In3Ga2P2Bi3 (C2)

In3Ga2P2Bi3 was built from In3Ga2P2Sb3 (C2; itself made from InSb by substitution) by replacing Sb by Bi.

How was it computed?
The geometry is from r2SCAN (our DFT code, 500 eV cutoff) under symmetry constraints. Values from PBEsol (our DFT code) and the machine-learned potential PET-MAD-S 1.6 follow a separate relaxation.

Computing times, on virtual CPUs of a shared AMD EPYC server
Method | k-points | One run
r2SCAN (our DFT code) | 5×5×4 | 2.6 min on 1 CPU
PBEsol (our DFT code) | 5×5×4 | 92 s on 1 CPU
r2SCAN+D3(BJ)+SOC (our DFT code) | 5×5×4 | 2.7 min on 4 CPUs
TASK (VASP) | 5×5×4 | not given
HSE06 (VASP) | 3×3×2 | not given
PET-MAD-S 1.6 | n/a | under 1 s on 1 CPU
One run is the wall time to compute the 10-atom cell from scratch, at fixed geometry with those k-points, plus any analysis of its bands, orbitals and charges, which differs between methods.

The formation energy's elemental references include orthorhombic P.

Where are the atoms?
The crystal is monoclinic (C2). Its primitive cell in JSON:
{"lattice_angstrom": [[-4.9512, -4.8907, 3.1298], [-4.9512, -4.8907, -3.1298], [9.8956, 0.0102, 0.0]], "species": ["P", "P", "Ga", "Ga", "In", "In", "In", "Bi", "Bi", "Bi"], "fractional": [[0.2353, 0.964, 0.8027], [0.036, 0.7647, 0.1973], [0.8477, 0.9831, 0.7064], [0.0169, 0.1523, 0.2936], [0.1915, 0.4021, 0.9152], [0.3449, 0.6551, 0.5], [0.5979, 0.8085, 0.0848], [0.4544, 0.1539, 0.4127], [0.6794, 0.3206, 0.0], [0.8461, 0.5456, 0.5873]]}

What does the calculation predict?
Property | Method and value
Formation energy (eV/atom) | r2SCAN gives −0.162, PBEsol gives −0.043, PET-MAD-S 1.6 gives −0.154
Volume per atom (Å³) | r2SCAN gives 30.26, PBEsol gives 29.84, PET-MAD-S 1.6 gives 30.22
Bulk modulus (GPa) | PBEsol gives 49, PET-MAD-S 1.6 gives 45
Shear modulus (GPa) | PBEsol gives 24, PET-MAD-S 1.6 gives 25

It has no band gap in r2SCAN.

What is known of its stability?
At 0 K, r2SCAN finds no imaginary vibration at the zone centre.